Computed properties of B8N3P4As (Pmm2)

The starting structure is that of BN (F-43m), with 1/2 of the N replaced by P and 1/8 of the N replaced by As in one ordered arrangement.

Method
r2SCAN: meta-GGA DFT (our DFT code), gave the structure
PBEsol: plane-wave DFT (our DFT code), relaxed for itself

Computing times, on virtual CPUs of a shared AMD EPYC server
Method | k-points | One run
r2SCAN (our DFT code) | 8×4×3 | 48 s on 1 CPU
r2SCAN (VASP) | 8×4×3 | not given
PBEsol (our DFT code) | 8×4×3 | 29 s on 1 CPU
r2SCAN+D4 (our DFT code) | 8×4×3 | 25 s on 1 CPU
DD-r2SCANH (our DFT code) | 4×2×2 | 73 s on 1 CPU
HSE06 (VASP) | 4×2×2 | not given
DD-r2SCANH (VASP) | 4×2×2 | not given
One run is the wall time to compute the 16-atom cell from scratch, at fixed geometry with those k-points, plus any analysis of its bands, orbitals and charges, which differs between methods. One run of DD-r2SCANH (our DFT code) leaves out the run for its permittivity. One run of DD-r2SCANH (VASP) leaves out the run for its permittivity. Semilocal runs correct the energies, forces and stresses of HSE06 (VASP) for a coarse k-mesh, and a single run's time leaves them out.

The formation energy's elemental references include orthorhombic P. The hardness isn't simulated, but is estimated as 0.151 times the shear modulus, by Teter's empirical rule. In tests on known covalent crystals, that was typically within 20% of the measured hardness, and at times 50% off. It leaves out the hardening of real samples by alloying, dopants and other defects.

Structure
data_B8N3P4As
_symmetry_space_group_name_H-M 'Pmm2'
_symmetry_Int_Tables_number 25
_cell_length_a 3.018
_cell_length_b 6.033
_cell_length_c 8.453
_cell_angle_alpha 90
_cell_angle_beta 90
_cell_angle_gamma 90
loop_
_atom_site_label
_atom_site_fract_x
_atom_site_fract_y
_atom_site_fract_z
B1 0 0 0.9694
B2 0.5 0.2917 0.2275
B3 0 0 0.4965
B4 0 0.5 0.5139
B5 0.5 0.2546 0.782
B6 0 0.5 0.9952
N1 0 0.2574 0.8842
N2 0.5 0.5 0.1066
P1 0 0.2655 0.3675
P2 0.5 0 0.6392
P3 0.5 0.5 0.645
As1 0.5 0 0.1118

Properties
Property | Method and value
Formation energy (eV/atom) | r2SCAN gives −0.257, PBEsol gives −0.270
Bulk modulus (GPa) | PBEsol gives 204
Vickers hardness estimate (GPa) | PBEsol gives 25.8
Shear modulus (GPa) | PBEsol gives 171

The machine-learned potential MACE-MPA-0 disagrees on the shear modulus, giving 119 GPa. Local-orbital LDA in the program CP2K disagrees on the formation energy, giving −0.395 eV/atom.

Stability
At 0 K, PBEsol finds no imaginary vibration at the zone centre.